Monoclinic Tl4Ga4SeSTe6 from first principles

This crystal was built from In2Ga2SeTe3 (R3m; itself made from InTe by substitution) by replacing 50% of the Se by S in an ordered pattern, then replacing In by Tl.

We optimised the atoms and lattice with plane-wave PBEsol in GPAW, keeping the symmetry.

Computing times, on virtual CPUs of a shared Intel Xeon server
Method | k-points | One run
PBEsol (GPAW) | 8×5×2 | 2.3 min on 8 CPUs
r2SCAN (VASP) | 8×5×2 | not given
One run is the wall time to compute the 16-atom cell from scratch, at fixed geometry with those k-points, plus any analysis of its bands, orbitals and charges, which differs between methods.

An atom moved by 1.1 Å as the cell relaxed, so its bonds may not be those that it was built with. The cell's proportions changed by 27% as it relaxed. A machine-learned potential finds that this structure, once disturbed, distorts and gains at least 28 meV per atom. The formation energy's elemental references include the S8 molecule. The density of states is a broadened average over interpolated bands, and can be 20% or more from the value at the Fermi level itself.

The crystal is monoclinic (Pm). Its primitive cell in fractional coordinates:
a, b, c = 4.222, 6.582, 15.747 Å; α, β, γ = 97.02°, 90°, 90°
Ga 0 0.5097 0.5143
Ga 0.5 0.091 0.4571
Ga 0 0.1556 0.7775
Ga 0.5 0.7339 0.7151
S 0 0.2093 0.3991
Se 0.5 0.716 0.4485
Tl 0 0.8997 0.0301
Tl 0.5 0.507 0.9678
Tl 0.5 0.3468 0.2405
Tl 0 0.7271 0.2902
Te 0.5 0.896 0.1754
Te 0 0.3677 0.0888
Te 0.5 0.3391 0.6046
Te 0 0.9175 0.6288
Te 0 0.5533 0.8005
Te 0.5 0.0304 0.8616

Method | Formation energy (eV/atom) | Volume per atom (Å³) | Density of states within 0.4 eV of E_F (states/eV per atom)
PBEsol | −0.242 | 27.14 | 0.32

It has no band gap in PBEsol. The machine-learned potential PET-MAD-S 1.6 has no result, as it relaxes the crystal to another structure.